Computed properties of Hf4Te3Se5 (Pm)

Hf4Te3Se5 was built from PtTe2 (P-3m1) by relaxing it anew from a structure of space group Pnma, then replacing 62.5% of the Te by Se in an ordered pattern, then replacing Pt by Hf.

How was it computed?
r2SCAN: meta-GGA DFT (VASP), gave the structure
HSE06: hybrid DFT (VASP), at the r2SCAN geometry
PBEsol: plane-wave DFT (VASP), relaxed for itself

Computing times, on virtual CPUs of a shared Intel Xeon server
Method | k-points | One run
r2SCAN (VASP) | 3×9×7 | not given
r2SCAN (GPAW) | 3×9×7 | 18 min on 8 CPUs
PBEsol (VASP) | 3×9×7 | not given
MS-B86bl (VASP) | 3×9×7 | not given
HSE06 (VASP) | 2×5×4 | not given
One run is the wall time to compute the 12-atom cell from scratch, at fixed geometry with those k-points, plus any analysis of its bands, orbitals and charges, which differs between methods.

The cell's proportions changed by 29% as it relaxed. Spin-orbit coupling is left out of the properties listed below, though the crystal holds Te.

Where are the atoms?
data_Hf4Te3Se5
_symmetry_space_group_name_H-M 'Pm'
_symmetry_Int_Tables_number 6
_cell_length_a 6.481
_cell_length_b 3.874
_cell_length_c 13.355
_cell_angle_alpha 90
_cell_angle_beta 91.78
_cell_angle_gamma 90
loop_
_atom_site_label
_atom_site_fract_x
_atom_site_fract_y
_atom_site_fract_z
Te1 0.7207 0 0.2848
Se1 0.2671 0.5 0.7114
Se2 0.2127 0.5 0.2148
Se3 0.7718 0 0.7896
Se4 0.2549 0 0.4608
Te2 0.7549 0.5 0.547
Se5 0.7806 0.5 0.035
Te3 0.2782 0 0.9575
Hf1 0.0087 0 0.1214
Hf2 0.9957 0.5 0.8696
Hf3 0.4733 0.5 0.3778
Hf4 0.4814 0 0.6305

What does the calculation predict?
Property | Method and value
Band gap (eV) | r2SCAN gives 0.38, HSE06 gives 0.66, PBEsol gives 0.00
Formation energy (eV/atom) | r2SCAN gives −1.273, PBEsol gives −1.060
Volume per atom (Å³) | r2SCAN gives 27.93, PBEsol gives 26.17
Harmonic-mean electron mass (m_e) | r2SCAN gives 0.412

In r2SCAN the gap is indirect; the valence edge is mainly Te p and Se p; the conduction edge is mainly Hf d.